Relaxed structures: AlBNAs

One point defect at a time was put into AlBNAs: N vacancy; Al vacancy. The perfect cell has 36 atoms. Its lattice was held, and the atoms relaxed.

AlBNAs (P1), relaxed in PBEsol (VASP):
36
Lattice="-3.1375 -6.4732 -4.9927 -6.6766 1.2946 5.7357 1.7695 7.7678 -5.3642" pbc="T T T"
B -1.551 1.295 -10.181
Al -1.266 2.59 -7.651
As -3.556 -1.296 -6.903
As -3.556 1.294 -6.903
B -3.321 -3.884 -4.816
B -3.321 -1.295 -4.816
B -3.321 1.295 -4.816
B -3.321 3.884 -4.816
N -3.253 -5.178 -4.18
N -3.253 -2.589 -4.18
N -3.253 0 -4.18
N -3.253 2.589 -4.18
N -3.253 5.179 -4.18
N -8.16 1.295 -3.808
Al -3.035 -2.588 -2.286
Al -3.035 0.001 -2.286
Al -3.035 2.59 -2.286
Al -3.035 5.179 -2.286
Al -7.942 -1.294 -1.915
As -0.419 -0.001 -1.91
Al -7.942 1.295 -1.915
As -0.419 2.588 -1.91
As -5.326 -3.885 -1.539
As -5.326 -1.296 -1.539
As -5.326 1.294 -1.539
As -5.326 3.883 -1.539
As -5.326 6.472 -1.539
B -5.09 -1.295 0.548
B -5.09 1.295 0.548
B -5.09 3.884 0.548
B -5.09 6.473 0.548
N -5.022 0 1.184
N -5.022 2.589 1.184
N -5.022 5.179 1.184
Al -4.805 0.001 3.078
Al -4.805 2.59 3.078

A neutral N vacancy in AlBNAs (P1), 36-atom cell, relaxed in PBEsol (VASP):
35
Lattice="-3.1375 -6.4732 -4.9927 -6.6766 1.2946 5.7357 1.7695 7.7678 -5.3642" pbc="T T T"
Al -1.765 0.054 -7.414
As 0.232 5.067 -6.746
As -3.711 1.32 -6.484
B 1.455 7.568 -5.208
B -3.394 -4.206 -4.961
B -3.531 -1.72 -4.883
B -3.207 0.824 -4.583
B -3.158 4.255 -4.559
N -2.954 -5.414 -4.367
N 1.178 6.493 -4.336
N -3.545 -2.988 -4.237
N -3.243 -0.522 -4.183
N -3.071 5.598 -4.21
Al -2.862 2.536 -3.286
Al -2.832 0.052 -2.457
Al -3.744 -2.887 -2.399
Al -7.09 3.38 -2.276
Al -2.963 5.52 -2.327
As -0.572 2.351 -2.058
As -0.641 4.802 -1.914
Al -7.656 -1.099 -1.778
As -4.855 1.599 -1.699
As -5.129 -0.937 -1.595
As -5.012 4.433 -1.494
As -5.437 -4.037 -1.113
B -4.857 -0.929 0.448
B -4.718 1.597 0.429
B -4.908 4.118 0.588
B -5.603 6.482 0.863
N -4.734 0.329 1.082
N -4.708 2.834 1.126
N -5.021 5.306 1.356
Al -4.792 0.299 3.014
Al -4.789 2.839 3.069
As -7.18 0.75 3.814

A neutral Al vacancy in AlBNAs (P1), 36-atom cell, relaxed in PBEsol (VASP):
35
Lattice="-3.1375 -6.4732 -4.9927 -6.6766 1.2946 5.7357 1.7695 7.7678 -5.3642" pbc="T T T"
B -1.549 1.285 -10.136
Al -1.303 2.619 -7.628
As -3.663 1.27 -7.068
As -3.641 -1.324 -6.9
B -3.318 1.259 -5.038
B -3.368 -3.878 -4.794
B -3.318 -1.278 -4.828
B -3.266 3.799 -4.821
N -3.172 0.037 -4.274
N -3.161 2.476 -4.273
N -3.238 -5.172 -4.161
N -3.255 -2.571 -4.18
N -3.219 5.082 -4.157
N -8.067 1.281 -3.773
Al -2.866 1.259 -2.805
Al -3.123 -2.387 -2.314
Al -3.059 4.853 -2.291
Al -3.201 7.591 -2.243
As -0.581 -0.042 -1.851
Al -7.675 1.304 -1.899
As -0.629 2.59 -1.878
Al -7.946 -1.309 -1.845
As -5.352 -3.91 -1.534
As -5.198 -1.3 -1.49
As -5.038 1.257 -1.486
As -5.224 3.824 -1.472
As -5.497 6.417 -1.447
B -5.054 -1.373 0.587
B -5.046 1.233 0.606
B -5.074 3.838 0.611
B -5.097 6.443 0.62
N -5.07 -0.075 1.233
N -5.07 2.532 1.249
N -5.011 5.142 1.25
Al -5.019 2.538 3.149
